Trigonal GaAlBN3 from first principles

The starting structure is that of BN (P-6m2), with 1/3 of the B replaced by Al and 1/3 of the B replaced by Ga in one ordered arrangement.

Structure relaxed by rev-vdW-DF2 in the program VASP. Also run on that structure: the hybrid HSE06@PBE (GPAW) and r2SCAN+rVV10 (VASP).

Computing times, on virtual CPUs of a shared server
Method | k-points | One run
rev-vdW-DF2 (VASP) | 9×9×2 | not given
r2SCAN+rVV10 (VASP) | 9×9×2 | not given
HSE06@PBE (GPAW) | 5×5×1 | 73 s on 2 CPUs
HSE06 (VASP) | 5×5×1 | not given
One run is the wall time to compute the 12-atom cell from scratch, at fixed geometry with those k-points, plus any analysis of its bands, orbitals and charges, which differs between methods.

A machine-learned potential finds that this structure, once disturbed, distorts and gains at least 515 meV per atom. The HSE06@PBE k-mesh misses a band edge, which was reached by a step of 0.58 eV along the rev-vdW-DF2 bands.

Trigonal, P3m1 (No. 156), with a = 2.927 Å, c = 14.794 Å
B 1a (0, 0, 0.9733), 1b (1/3, 2/3, 0.8130)
N 1b (1/3, 2/3, 0.0027), 1c (2/3, 1/3, 0.1826), 1b (1/3, 2/3, 0.3585), 1c (2/3, 1/3, 0.5349), 1b (1/3, 2/3, 0.7094), 1c (2/3, 1/3, 0.8453)
Al 1b (1/3, 2/3, 0.1336), 1b (1/3, 2/3, 0.4858)
Ga 1a (0, 0, 0.3045), 1a (0, 0, 0.6564)

Al has 4 N at 1.84 to 1.94 Å; Ga has 3 N at 1.86 to 1.87 Å.

Property | Method and value
Band gap (eV) | rev-vdW-DF2 gives 0.49, HSE06@PBE gives 1.63, r2SCAN+rVV10 gives 0.73
Formation energy (eV/atom) | rev-vdW-DF2 gives −0.477
Volume per atom (Å³) | rev-vdW-DF2 gives 9.15
Harmonic-mean electron mass (m_e) | rev-vdW-DF2 gives 0.444
Harmonic-mean hole mass (m_e) | rev-vdW-DF2 gives 0.76

In rev-vdW-DF2 the gap is indirect; the valence edge is mainly N p.